HgMg7Te8 (Pm)

This crystal was modelled from HgZn7Te8 (Pm; itself made from ZnTe by substitution) by replacing Zn by Mg.

Method
Structure relaxed by r2SCAN in the program VASP. Also run on that structure: the hybrid HSE06@PBE (GPAW). Relaxed separately: PBEsol (VASP).

Computing times, on virtual CPUs of a shared server
Method | k-points | One run
r2SCAN (VASP) | 3×6×2 | not given
r2SCAN (GPAW) | 3×6×2 | 6.3 min on 8 CPUs
PBEsol (VASP) | 3×6×2 | not given
r2SCAN+D4 (VASP) | 3×6×2 | not given
HSE06@PBE (GPAW) | 2×3×1 | 3 min on 4 CPUs
One run is the wall time to compute the 16-atom cell from scratch, at fixed geometry with those k-points, plus any analysis of its bands, orbitals and charges, which differs between methods.

Spin-orbit coupling is left out of the properties listed below, though the crystal holds Hg and Te.

Structure
The crystal is monoclinic (Pm). Its primitive cell in POSCAR format:
HgMg7Te8
1.0
-1.3833 7.7998 0
0 0 4.5858
15.1778 -0.009 0
Mg Te Hg
7 8 1
Direct
0.123 0.5 0.8768
0.3748 0.5 0.623
0.8748 0 0.6241
0.125 0 0.3747
0.6252 0.5 0.3748
0.8761 0.5 0.1255
0.3744 0 0.1255
0.4301 0.5 0.81
0.9428 0 0.8112
0.1875 0 0.5619
0.6882 0.5 0.5622
0.9381 0.5 0.313
0.438 0 0.3129
0.6889 0 0.0661
0.1882 0.5 0.0634
0.625 0 0.875

Stability
At 0 K, the machine-learned potential SevenNet-0 finds no imaginary vibration in a supercell of 64 atoms.

Properties
Method | Band gap (eV) | Formation energy (eV/atom) | Volume per atom (Å³) | Harmonic-mean electron mass (m_e)
r2SCAN | 1.74 | −0.946 | 33.93 | 0.198
HSE06@PBE | 2.13 | n/a | n/a | n/a
PBEsol | 1.34 | −0.733 | 33.54 | 0.151

In r2SCAN the gap is direct; the valence edge is mainly Te p; the conduction edge is mainly Hg s and Te s. Local-orbital RPBE in the program SIESTA disagrees on the volume per atom, giving 36.38 Å³.